Relaxed structures: MgZnAl4O8

In MgZnAl4O8, one O atom in 16 (next to 3 Al and 1 Mg) was replaced by F or Cl. All runs used one cell of 28 atoms, in which the atoms and the lattice relaxed.

F substituting for O (next to 3 Al and 1 Mg) in MgZnAl4O8 (F-43m), 1 in 16, relaxed in PBEsol (VASP):
28
Lattice="4.0751 -0.0346 4.0751 4.1098 0 -4.1098 -0.0347 8.1863 -0.0347" pbc="T T T"
O 3.189 7.289 -3.244
O 2.949 2.949 -2.969
Zn 2.086 6.18 -2.024
O 2.952 1.133 -1.158
O 1.141 2.949 -1.161
O 5.189 6.989 -1.235
Al 3.064 3.052 -1.046
Al 5.114 5.103 -0.952
O 4.996 3.196 -0.924
O 3.206 4.987 -0.904
O 0.866 7.289 -0.921
Mg 4.038 8.148 -0.072
O 0.893 0.952 0.893
O 3.186 3.196 0.886
O 5.024 4.979 0.915
Al 7.132 1 0.99
Al 5.111 3.011 1.001
F 1.043 5.134 1.043
Al 3.158 5.103 1.004
Al 0.99 7.289 0.99
O 5.208 1.096 1.099
O 2.875 6.989 1.079
Zn 2.043 2.062 2.043
O 2.875 5.198 2.875
Al 5.099 1 3.022
Al 3.02 7.144 3.02
O 3.166 0.873 3.166
Mg 3.959 3.96 3.959

Cl substituting for O (next to 3 Al and 1 Mg) in MgZnAl4O8 (F-43m), 1 in 16, relaxed in PBEsol (VASP):
28
Lattice="4.1032 -0.0456 4.1032 4.1547 0 -4.1547 -0.0457 8.2686 -0.0457" pbc="T T T"
O 3.22 7.402 -3.27
Al 3.088 1.039 -3.093
O 2.968 2.951 -2.972
Zn 2.144 6.276 -2.011
O 3 1.154 -1.155
O 1.183 2.951 -1.186
O 5.252 7.092 -1.243
Al 1.062 1.039 -1.066
Al 3.11 3.098 -1.044
O 5.074 3.256 -0.88
O 3.268 5.064 -0.887
Al 5.17 5.194 -0.914
O 0.885 7.402 -0.935
Mg 4.075 8.243 -0.08
O 0.897 0.974 0.897
O 3.274 3.256 0.92
Cl 0.872 5.055 0.872
O 5.104 5.071 0.95
Al 5.172 3.013 1.018
Al 3.241 5.194 1.015
Al 1.003 7.412 1.003
O 5.267 1.083 1.112
O 2.912 7.092 1.097
Zn 2.026 2.066 2.026
O 2.876 5.286 2.876
Al 3.049 7.234 3.049
O 3.215 0.896 3.215
Mg 3.611 3.603 3.611
